Relaxed structures: Ti2WAl9

In Ti2WAl9, one Ti atom in 4 was replaced by Sc, Zr or Ta. All runs used one cell of 24 atoms, in which the atoms and the lattice relaxed.

Sc substituting for Ti in Ti2WAl9 (P4/mmm), 1 in 4, relaxed in PBEsol (GPAW):
{"group": "I4mm", "cell": {"a": 5.648, "c": 23.398}, "sites": [["Al", "4b", 0, 0.5, 0.1643], ["Al", "4b", 0, 0.5, 0.3365], ["Al", "4b", 0, 0.5, 0.4991], ["Al", "8c", 0.248, 0.248, 0.7514], ["Al", "8c", 0.2484, 0.2484, 0.5792], ["Al", "8c", 0.2499, 0.2499, 0.9195], ["Sc", "2a", 0, 0, 0.1659], ["Ti", "2a", 0, 0, 0.334], ["Ti", "2a", 0, 0, 0.6666], ["Ti", "2a", 0, 0, 0.8342], ["W", "2a", 0, 0, 0.5002], ["W", "2a", 0, 0, 0.9989]]}

Zr substituting for Ti in Ti2WAl9 (P4/mmm), 1 in 4, relaxed in PBEsol (GPAW):
{"group": "I4mm", "cell": {"a": 5.653, "c": 23.39}, "sites": [["Al", "4b", 0, 0.5, 0.164], ["Al", "4b", 0, 0.5, 0.3366], ["Al", "4b", 0, 0.5, 0.4992], ["Al", "8c", 0.2474, 0.2474, 0.5786], ["Al", "8c", 0.2474, 0.2474, 0.7519], ["Al", "8c", 0.2496, 0.2496, 0.9196], ["Ti", "2a", 0, 0, 0.3342], ["Ti", "2a", 0, 0, 0.6667], ["Ti", "2a", 0, 0, 0.8347], ["W", "2a", 0, 0, 0.4987], ["W", "2a", 0, 0, 0.9997], ["Zr", "2a", 0, 0, 0.1661]]}

Ta substituting for Ti in Ti2WAl9 (P4/mmm), 1 in 4, relaxed in PBEsol (GPAW):
{"group": "I4mm", "cell": {"a": 5.617, "c": 23.358}, "sites": [["Al", "4b", 0, 0.5, 0.0001], ["Al", "4b", 0, 0.5, 0.164], ["Al", "4b", 0, 0.5, 0.3357], ["Al", "8c", 0.2487, 0.2487, 0.5801], ["Al", "8c", 0.2491, 0.2491, 0.7505], ["Al", "8c", 0.2498, 0.2498, 0.9194], ["Ta", "2a", 0, 0, 0.1664], ["Ti", "2a", 0, 0, 0.3335], ["Ti", "2a", 0, 0, 0.6666], ["Ti", "2a", 0, 0, 0.8343], ["W", "2a", 0, 0, 0.0008], ["W", "2a", 0, 0, 0.4986]]}
